Relaxed structures: Sn3GeSi2N8

Biaxial strain was applied to Sn3GeSi2N8 in the (001) plane. Positive strain is tensile. Indices refer to the conventional cell of the ordered crystal (Pm). The atoms and the rest of the lattice relaxed, so that the only stress is the imposed one.

Sn3GeSi2N8 (Pm), +1% biaxial strain in the (001) plane, relaxed in PBEsol (VASP):
{"group": "Pm", "cell": {"a": 8.212, "b": 3.203, "c": 8.23, "beta": 118.4}, "sites": [["Ge", "1b", 0.7611, 0.5, 0.1677], ["N", "1a", 0.3269, 0, 0.6916], ["N", "1a", 0.3297, 0, 0.275], ["N", "1a", 0.74, 0, 0.045], ["N", "1a", 0.9996, 0, 0.7144], ["N", "1b", 0.0017, 0.5, 0.3644], ["N", "1b", 0.3031, 0.5, 0.9733], ["N", "1b", 0.6392, 0.5, 0.6472], ["N", "1b", 0.6408, 0.5, 0.3047], ["Si", "1a", 0.2384, 0, 0.8447], ["Si", "1b", 0.4008, 0.5, 0.2174], ["Sn", "1a", 0.1724, 0, 0.4125], ["Sn", "1a", 0.5986, 0, 0.765], ["Sn", "1b", 0.8477, 0.5, 0.5771]]}

Sn3GeSi2N8 (Pm), +2% biaxial strain in the (001) plane, relaxed in PBEsol (VASP):
{"group": "Pm", "cell": {"a": 8.191, "b": 3.234, "c": 8.293, "beta": 118.84}, "sites": [["Ge", "1b", 0.1675, 0.5, 0.7585], ["N", "1a", 0.045, 0, 0.733], ["N", "1a", 0.2773, 0, 0.3335], ["N", "1a", 0.6879, 0, 0.3248], ["N", "1a", 0.7136, 0, 0.0019], ["N", "1b", 0.3079, 0.5, 0.6423], ["N", "1b", 0.3591, 0.5, 0.0016], ["N", "1b", 0.6554, 0.5, 0.6454], ["N", "1b", 0.9727, 0.5, 0.3042], ["Si", "1a", 0.8437, 0, 0.2399], ["Si", "1b", 0.2192, 0.5, 0.4035], ["Sn", "1a", 0.4058, 0, 0.168], ["Sn", "1a", 0.7626, 0, 0.5945], ["Sn", "1b", 0.5825, 0.5, 0.8489]]}

Sn3GeSi2N8 (Pm), +3% biaxial strain in the (001) plane, relaxed in PBEsol (VASP):
{"group": "Pm", "cell": {"a": 8.157, "b": 3.266, "c": 8.346, "beta": 119.03}, "sites": [["Ge", "1b", 0.5881, 0.5, 0.7558], ["N", "1a", 0.0579, 0, 0.3371], ["N", "1a", 0.2916, 0, 0.0039], ["N", "1a", 0.6388, 0, 0.3228], ["N", "1a", 0.6793, 0, 0.7246], ["N", "1b", 0.3325, 0.5, 0.644], ["N", "1b", 0.3335, 0.5, 0.3053], ["N", "1b", 0.65, 0.5, 0.0019], ["N", "1b", 0.9869, 0.5, 0.6524], ["Si", "1a", 0.3991, 0, 0.2414], ["Si", "1b", 0.1854, 0.5, 0.4061], ["Sn", "1a", 0.7654, 0, 0.164], ["Sn", "1a", 0.8302, 0, 0.5908], ["Sn", "1b", 0.2612, 0.5, 0.8499]]}

Sn3GeSi2N8 (Pm), +3% biaxial strain in the (001) plane, other dimensions held, relaxed in PBEsol (VASP):
{"group": "Pm", "cell": {"a": 8.332, "b": 3.266, "c": 8.375, "beta": 118.71}, "sites": [["Ge", "1b", 0.1717, 0.5, 0.7606], ["N", "1a", 0.0481, 0, 0.726], ["N", "1a", 0.275, 0, 0.3348], ["N", "1a", 0.6864, 0, 0.3244], ["N", "1a", 0.7049, 0, 0.0007], ["N", "1b", 0.3096, 0.5, 0.6429], ["N", "1b", 0.3532, 0.5, 0.0051], ["N", "1b", 0.6695, 0.5, 0.653], ["N", "1b", 0.9698, 0.5, 0.3018], ["Si", "1a", 0.8389, 0, 0.2373], ["Si", "1b", 0.2147, 0.5, 0.403], ["Sn", "1a", 0.4056, 0, 0.1706], ["Sn", "1a", 0.7692, 0, 0.5953], ["Sn", "1b", 0.5836, 0.5, 0.8445]]}
